Relaxed structures: MgZnO2

The crystal structure of MgZnO2 was changed from Cm to R-3m or P3m1. The composition was held, and the atoms and the lattice relaxed within each structure's symmetry.

MgZnO2 (Cm), relaxed in PBE (VASP):
{"group": "Cm", "cell": {"a": 21.658, "b": 3.301, "c": 5.694, "beta": 105.13}, "sites": [["Mg", "2a", 0.1237, 0.5, 0.9554], ["Mg", "2a", 0.1241, 0, 0.4576], ["Mg", "2a", 0.2494, 0.5, 0.4157], ["Mg", "2a", 0.3747, 0, 0.7066], ["O", "2a", 0.0967, 0, 0.7633], ["O", "2a", 0.0974, 0.5, 0.2642], ["O", "2a", 0.2192, 0.5, 0.0542], ["O", "2a", 0.2198, 0, 0.5479], ["O", "2a", 0.3448, 0.5, 0.5168], ["O", "2a", 0.3455, 0, 0.0106], ["O", "2a", 0.4702, 0, 0.8037], ["O", "2a", 0.4709, 0.5, 0.3043], ["Zn", "2a", 0.0008, 0, 0.6687], ["Zn", "2a", 0.0009, 0.5, 0.1676], ["Zn", "2a", 0.2488, 0, 0.9131], ["Zn", "2a", 0.3738, 0.5, 0.2108]]}
